Relaxed structures: CdZn2O3

One point defect at a time was put into CdZn2O3: O vacancy (site 1 of 6); O vacancy (site 4 of 6); Cd vacancy (site 2 of 2). The perfect cell has 36 atoms. Its lattice was held, and the atoms relaxed.

CdZn2O3 (P3m1), relaxed in PBE (Quantum ESPRESSO):
{"group": "P3m1", "cell": {"a": 3.376, "c": 16.74}, "sites": [["Cd", "1b", "1/3", "2/3", 0.3428], ["Cd", "1b", "1/3", "2/3", 0.9979], ["O", "1b", "1/3", "2/3", 0.1312], ["O", "1b", "1/3", "2/3", 0.4763], ["O", "1b", "1/3", "2/3", 0.7863], ["O", "1c", "2/3", "1/3", 0.2851], ["O", "1c", "2/3", "1/3", 0.6313], ["O", "1c", "2/3", "1/3", 0.9401], ["Zn", "1b", "1/3", "2/3", 0.6674], ["Zn", "1c", "2/3", "1/3", 0.1674], ["Zn", "1c", "2/3", "1/3", 0.5124], ["Zn", "1c", "2/3", "1/3", 0.8224]]}

A neutral O vacancy (site 1 of 6) in CdZn2O3 (P3m1), 36-atom cell, relaxed in PBE (Quantum ESPRESSO):
{"group": "P31m", "cell": {"a": 5.848, "c": 16.74}, "sites": [["Cd", "3c", 0, 0.2851, 0.337], ["Cd", "3c", 0, 0.3339, 0.9992], ["O", "1a", 0, 0, 0.6309], ["O", "1a", 0, 0, 0.9419], ["O", "2b", "1/3", "2/3", 0.2925], ["O", "2b", "1/3", "2/3", 0.6292], ["O", "2b", "1/3", "2/3", 0.9417], ["O", "3c", 0, 0.331, 0.1362], ["O", "3c", 0, 0.3326, 0.4729], ["O", "3c", 0, 0.3336, 0.7864], ["Zn", "1a", 0, 0, 0.166], ["Zn", "1a", 0, 0, 0.5106], ["Zn", "1a", 0, 0, 0.8218], ["Zn", "2b", "1/3", "2/3", 0.1747], ["Zn", "2b", "1/3", "2/3", 0.5075], ["Zn", "2b", "1/3", "2/3", 0.8218], ["Zn", "3c", 0, 0.3346, 0.6652]]}

A neutral O vacancy (site 4 of 6) in CdZn2O3 (P3m1), 36-atom cell, relaxed in PBE (Quantum ESPRESSO):
{"group": "P31m", "cell": {"a": 5.848, "c": 16.74}, "sites": [["Cd", "1a", 0, 0, 0.3714], ["Cd", "1a", 0, 0, 0.9949], ["Cd", "2b", "1/3", "2/3", 0.0022], ["Cd", "2b", "1/3", "2/3", 0.3362], ["O", "1a", 0, 0, 0.1286], ["O", "1a", 0, 0, 0.7849], ["O", "2b", "1/3", "2/3", 0.1362], ["O", "2b", "1/3", "2/3", 0.4736], ["O", "2b", "1/3", "2/3", 0.7825], ["O", "3c", 0, 0.6609, 0.9401], ["O", "3c", 0, 0.67, 0.6255], ["O", "3c", 0, 0.6926, 0.2903], ["Zn", "1a", 0, 0, 0.6661], ["Zn", "2b", "1/3", "2/3", 0.6636], ["Zn", "3c", 0, 0.6644, 0.8222], ["Zn", "3c", 0, 0.6646, 0.5067], ["Zn", "3c", 0, 0.6756, 0.1722]]}

A neutral Cd vacancy (site 2 of 2) in CdZn2O3 (P3m1), 36-atom cell, spin-polarized, relaxed in PBE (Quantum ESPRESSO):
{"group": "P31m", "cell": {"a": 5.848, "c": 16.74}, "sites": [["Cd", "1a", 0, 0, 0.9967], ["Cd", "2b", "1/3", "2/3", 0.3427], ["Cd", "2b", "1/3", "2/3", 0.9983], ["O", "1a", 0, 0, 0.1291], ["O", "1a", 0, 0, 0.4906], ["O", "1a", 0, 0, 0.7845], ["O", "2b", "1/3", "2/3", 0.1307], ["O", "2b", "1/3", "2/3", 0.4763], ["O", "2b", "1/3", "2/3", 0.7863], ["O", "3c", 0, 0.6625, 0.6325], ["O", "3c", 0, 0.6642, 0.285], ["O", "3c", 0, 0.6657, 0.9391], ["Zn", "1a", 0, 0, 0.6629], ["Zn", "2b", "1/3", "2/3", 0.6663], ["Zn", "3c", 0, 0.6678, 0.8211], ["Zn", "3c", 0, 0.6705, 0.5104], ["Zn", "3c", 0, 0.6706, 0.17]]}
